Relaxed structures: Hg3ZnS3Te

In Hg3ZnS3Te, a fraction x of the S atoms was replaced by Se. Every composition used one cell of 8 atoms with 3 of these sites, and the atoms and the lattice relaxed.

Hg3ZnS3Te (R3m), relaxed in r2SCAN (our DFT code):
{"group": "R3m", "cell": {"a": 8.351, "c": 10.504}, "sites": [["Hg", "9b", 0.0042, 0.5021, 0.9864], ["S", "9b", 0.0178, 0.5089, 0.7462], ["Te", "3a", 0, 0, 0.7746], ["Zn", "3a", 0, 0, 0.0276]]}

Hg3ZnS3Te (R3m), relaxed in optPBE-vdW (VASP):
{"group": "R3m", "cell": {"a": 8.489, "c": 10.701}, "sites": [["Hg", "9b", 0.0005, 0.5002, 0.985], ["S", "9b", 0.0177, 0.5088, 0.7455], ["Te", "3a", 0, 0, 0.7771], ["Zn", "3a", 0, 0, 0.0315]]}

Hg3ZnS3Te (R3m), relaxed in r2SCAN+D3(BJ)-ATM (our DFT code):
{"group": "R3m", "cell": {"a": 8.31, "c": 10.47}, "sites": [["Hg", "9b", 0.0041, 0.502, 0.9861], ["S", "9b", 0.0174, 0.5087, 0.7462], ["Te", "3a", 0, 0, 0.7752], ["Zn", "3a", 0, 0, 0.0279]]}

Hg3ZnS3Te (R3m), relaxed in LDA (CP2K):
{"group": "R3m", "cell": {"a": 8.222, "c": 10.318}, "sites": [["Hg", "9b", 0.0099, 0.5049, 0.9884], ["S", "9b", 0.0175, 0.5087, 0.746], ["Te", "3a", 0, 0, 0.7724], ["Zn", "3a", 0, 0, 0.0244]]}

Hg3ZnSeS2Te (Cm), relaxed in PBEsol (our DFT code):
{"group": "Cm", "cell": {"a": 8.511, "b": 8.382, "c": 5.973, "beta": 90.84}, "sites": [["Hg", "2a", 0.4913, 0, 0.0024], ["Hg", "4b", 0.2434, 0.2473, 0.5224], ["S", "4b", 0.0001, 0.2386, 0.7614], ["Se", "2a", 0.2348, 0, 0.2363], ["Te", "2a", 0.2721, 0.5, 0.2307], ["Zn", "2a", 0.0149, 0, 0.963]]}

Hg3ZnSeS2Te (Cm), relaxed in optPBE-vdW (VASP):
{"group": "Cm", "cell": {"a": 8.745, "b": 8.601, "c": 6.124, "beta": 91.04}, "sites": [["Hg", "2a", 0.4915, 0, 0.0156], ["Hg", "4b", 0.2405, 0.2506, 0.5214], ["S", "4b", 0.5, 0.2613, 0.7619], ["Se", "2a", 0.2324, 0, 0.2361], ["Te", "2a", 0.2764, 0.5, 0.2275], ["Zn", "2a", 0.0187, 0, 0.9542]]}

Hg3ZnSeS2Te (Cm), relaxed in r2SCAN+D3(BJ)-ATM (our DFT code):
{"group": "Cm", "cell": {"a": 8.564, "b": 8.42, "c": 5.981, "beta": 91.02}, "sites": [["Hg", "2a", 0.4912, 0, 0.0085], ["Hg", "4b", 0.2416, 0.2491, 0.5223], ["S", "4b", 0.0002, 0.2383, 0.7613], ["Se", "2a", 0.2342, 0, 0.2358], ["Te", "2a", 0.2742, 0.5, 0.2286], ["Zn", "2a", 0.0168, 0, 0.96]]}

Hg3ZnSeS2Te (Cm), relaxed in HSE06 (our DFT code):
{"group": "Cm", "cell": {"a": 8.581, "b": 8.475, "c": 6.024, "beta": 90.75}, "sites": [["Hg", "2a", 0.4918, 0, 0.0022], ["Hg", "4b", 0.2434, 0.2476, 0.5207], ["S", "4b", 0.0003, 0.2389, 0.7607], ["Se", "2a", 0.2363, 0, 0.2374], ["Te", "2a", 0.2699, 0.5, 0.2328], ["Zn", "2a", 0.0146, 0, 0.9647]]}

Hg3ZnSeS2Te (Cm), relaxed in LDA (CP2K):
{"group": "Cm", "cell": {"a": 8.449, "b": 8.318, "c": 5.925, "beta": 90.83}, "sites": [["Hg", "2a", 0.4909, 0, 0.9977], ["Hg", "4b", 0.244, 0.2458, 0.5229], ["S", "4b", 0.0001, 0.2378, 0.7618], ["Se", "2a", 0.2354, 0, 0.2361], ["Te", "2a", 0.2714, 0.5, 0.2311], ["Zn", "2a", 0.0142, 0, 0.9655]]}

Hg3ZnSe2STe (Cm), relaxed in PBEsol (our DFT code):
{"group": "Cm", "cell": {"a": 8.567, "b": 8.509, "c": 6.04, "beta": 90.78}, "sites": [["Hg", "2a", 0.4851, 0, 0.0024], ["Hg", "4b", 0.2403, 0.2435, 0.502], ["S", "2a", 0.2411, 0, 0.2404], ["Se", "4b", 0.4984, 0.2639, 0.7635], ["Te", "2a", 0.2689, 0.5, 0.2288], ["Zn", "2a", 0.0273, 0, 0.9973]]}

Hg3ZnSe2STe (Cm), relaxed in HSE06 (our DFT code):
{"group": "Cm", "cell": {"a": 8.636, "b": 8.584, "c": 6.097, "beta": 90.61}, "sites": [["Hg", "2a", 0.4861, 0, 0.0045], ["Hg", "4b", 0.2411, 0.2443, 0.5025], ["S", "2a", 0.2408, 0, 0.2399], ["Se", "4b", 0.4987, 0.2625, 0.7623], ["Te", "2a", 0.2672, 0.5, 0.2304], ["Zn", "2a", 0.0261, 0, 0.9957]]}

Hg3ZnSe3Te (R3m), relaxed in PBEsol (our DFT code):
{"group": "R3m", "cell": {"a": 8.604, "c": 10.643}, "sites": [["Hg", "9b", 0.004, 0.502, 0.9933], ["Se", "9b", 0.0154, 0.5077, 0.7454], ["Te", "3a", 0, 0, 0.7681], ["Zn", "3a", 0, 0, 0.0157]]}

Hg3ZnSe3Te (R3m), relaxed in optPBE-vdW (VASP):
{"group": "R3m", "cell": {"a": 8.828, "c": 10.943}, "sites": [["Hg", "9b", 0.1667, 0.3334, 0.3249], ["Se", "9b", 0.0155, 0.5078, 0.7448], ["Te", "3a", 0, 0, 0.7711], ["Zn", "3a", 0, 0, 0.0197]]}

Hg3ZnSe3Te (R3m), relaxed in r2SCAN+D3(BJ)-ATM (our DFT code):
{"group": "R3m", "cell": {"a": 8.629, "c": 10.696}, "sites": [["Hg", "9b", 0.0024, 0.5012, 0.9923], ["Se", "9b", 0.0158, 0.5079, 0.7454], ["Te", "3a", 0, 0, 0.7695], ["Zn", "3a", 0, 0, 0.0173]]}

Hg3ZnSe3Te (R3m), relaxed in HSE06 (our DFT code):
{"group": "R3m", "cell": {"a": 8.684, "c": 10.711}, "sites": [["Hg", "9b", 0.0028, 0.5014, 0.9933], ["Se", "9b", 0.0142, 0.5071, 0.7457], ["Te", "3a", 0, 0, 0.7668], ["Zn", "3a", 0, 0, 0.016]]}
